Orthorhombic TiPt3Ag2 from first principles

TiPt3Ag2 was modelled from TiPd3Au2 (Cmmm) by replacing Pd by Pt, then replacing Au by Ag.

Method
Our DFT code relaxed the cell in r2SCAN, with our DFT code's soft PAW datasets, plane waves to 500 eV, Gaussian smearing of 0.1 eV. A copy was also relaxed with the hybrid HSE06 (our DFT code), PBEsol (our DFT code) and the hybrid HISS+SOC (our DFT code).

Computing times, on virtual CPUs of a shared AMD EPYC server
Method | k-points | One run
r2SCAN (our DFT code) | 9×9×9 | 62 s on 1 CPU
r2SCAN (VASP) | 9×9×9 | not given
PBEsol (our DFT code) | 9×9×9 | 45 s on 1 CPU
r2SCAN+SOC (our DFT code) | 9×9×9 | 69 s on 2 CPUs
HSE06 (our DFT code) | 7×7×7 | 47 s on 4 CPUs
HISS+SOC (our DFT code) | 7×7×7 | 3.4 min on 16 CPUs
One run is the wall time to compute the 6-atom cell from scratch, at fixed geometry with those k-points, plus any analysis of its bands, orbitals and charges, which differs between methods.

HSE06 tends to make a metal's bands too wide and its moments too large, so a GGA is often nearer to measurement. HISS+SOC tends to make a metal's bands too wide and its moments too large, so a GGA is often nearer to measurement. HISS is a doubly range-separated hybrid on PBE, with exact exchange only at middle range. The density of states is a broadened average over interpolated bands, and can be 20% or more from the value at the Fermi level itself.

Structure
Orthorhombic, Cmmm (No. 65), with a = 4.085 Å, b = 12.195 Å, c = 3.791 Å
Ti 2a (0, 0, 0)
Pt 2c (0, 1/2, 1/2), 4j (0, 0.1572, 1/2)
Ag 4i (0, 0.3322, 0)

Properties
Formation energy (eV/atom): r2SCAN gives −0.446, HSE06 gives −0.483, PBEsol gives −0.421
Volume per atom (Å³): r2SCAN gives 15.74, HSE06 gives 15.79, PBEsol gives 15.35, HISS+SOC gives 15.67
Bulk modulus (GPa): HSE06 gives 165, PBEsol gives 204
Density of states at E_F (states/eV per atom): r2SCAN gives 0.41, HSE06 gives 0.30, PBEsol gives 0.43, HISS+SOC gives 0.30
Shear modulus (GPa): HSE06 gives 61, PBEsol gives 76
Debye temperature from elasticity (K): HSE06 gives 269, PBEsol gives 300
Highest phonon at Γ (cm⁻¹): HSE06 gives 233, PBEsol gives 234

It has no band gap in r2SCAN, and the states at the Fermi level are mainly Pt d and Ti d. It has none in HSE06 or HISS+SOC either.

Stability
At 0 K, PBEsol finds no imaginary vibration at the zone centre.